Relaxed structures: CaSi

In CaSi, one Si atom in 16 was replaced by Ga, Ge or Sb. All runs used one cell of 32 atoms, in which the atoms and the lattice relaxed.

Ga substituting for Si in CaSi (Cmcm), 1 in 16, relaxed in PBEsol (VASP):
{"group": "Fmm2", "cell": {"a": 8.957, "b": 15.564, "c": 21.334}, "sites": [["Ca", "4a", 0, 0, 0.381], ["Ca", "4a", 0, 0, 0.8822], ["Ca", "8b", 0.25, 0.25, 0.1324], ["Ca", "8c", 0, 0.125, 0.2429], ["Ca", "8c", 0, 0.1256, 0.7429], ["Ca", "8c", 0, 0.2499, 0.382], ["Ca", "8d", 0.2497, 0, 0.6323], ["Ca", "16e", 0.2492, 0.1261, 0.9929], ["Ga", "4a", 0, 0, 0.5255], ["Si", "4a", 0, 0, 0.0284], ["Si", "8b", 0.25, 0.25, 0.278], ["Si", "8c", 0, 0.1241, 0.0968], ["Si", "8c", 0, 0.1267, 0.5978], ["Si", "8c", 0, 0.2495, 0.0287], ["Si", "8d", 0.2495, 0, 0.7782], ["Si", "16e", 0.2497, 0.1254, 0.8468]]}

Ge substituting for Si in CaSi (Cmcm), 1 in 16, relaxed in PBEsol (VASP):
{"group": "Fmm2", "cell": {"a": 8.964, "b": 15.492, "c": 21.313}, "sites": [["Ca", "4a", 0, 0, 0.2562], ["Ca", "4a", 0, 0, 0.7572], ["Ca", "8b", 0.25, 0.25, 0.0075], ["Ca", "8c", 0, 0.1251, 0.618], ["Ca", "8c", 0, 0.1251, 0.1177], ["Ca", "8c", 0, 0.2499, 0.2572], ["Ca", "8d", 0.2497, 0, 0.5072], ["Ca", "16e", 0.2491, 0.1254, 0.8678], ["Ge", "4a", 0, 0, 0.4004], ["Si", "4a", 0, 0, 0.9029], ["Si", "8b", 0.25, 0.25, 0.153], ["Si", "8c", 0, 0.1249, 0.9721], ["Si", "8c", 0, 0.1265, 0.4729], ["Si", "8c", 0, 0.2499, 0.9032], ["Si", "8d", 0.2498, 0, 0.6529], ["Si", "16e", 0.2499, 0.125, 0.7221]]}

Sb substituting for Si in CaSi (Cmcm), 1 in 16, relaxed in PBEsol (VASP):
{"group": "Fmm2", "cell": {"a": 8.996, "b": 15.525, "c": 21.441}, "sites": [["Ca", "4a", 0, 0, 0.2512], ["Ca", "4a", 0, 0, 0.7571], ["Ca", "8b", 0.25, 0.25, 0.0082], ["Ca", "8c", 0, 0.1252, 0.6188], ["Ca", "8c", 0, 0.1264, 0.117], ["Ca", "8c", 0, 0.2478, 0.2574], ["Ca", "8d", 0.2496, 0, 0.0079], ["Ca", "16e", 0.2435, 0.128, 0.8672], ["Sb", "4a", 0, 0, 0.395], ["Si", "4a", 0, 0, 0.9028], ["Si", "8b", 0.25, 0.25, 0.1534], ["Si", "8c", 0, 0.1251, 0.9723], ["Si", "8c", 0, 0.1317, 0.4774], ["Si", "8c", 0, 0.2493, 0.4038], ["Si", "8d", 0.249, 0, 0.6528], ["Si", "16e", 0.2493, 0.1251, 0.7218]]}
